Relaxed structures: Ba2BiSbO6

In Ba2BiSbO6, every Bi atom was replaced by Sc or La. Each began in the structure of Ba2BiSbO6, and the atoms and the lattice relaxed within its symmetry.

Ba2BiSbO6 (R-3), relaxed in PBE:
{"group": "R-3", "cell": {"a": 6.143, "c": 14.84}, "sites": [["Ba", "6c", 0, 0, 0.2516], ["Bi", "3a", 0, 0, 0], ["O", "18f", 0.0272, 0.5679, 0.2453], ["Sb", "3b", 0, 0, 0.5]]}

Ba2ScSbO6 (Fm-3m), relaxed in PBE:
{"group": "Fm-3m", "cell": {"a": 8.29}, "sites": [["Ba", "8c", 0.25, 0.25, 0.25], ["O", "24e", 0, 0, 0.2561], ["Sb", "4b", 0, 0, 0.5], ["Sc", "4a", 0, 0, 0]]}
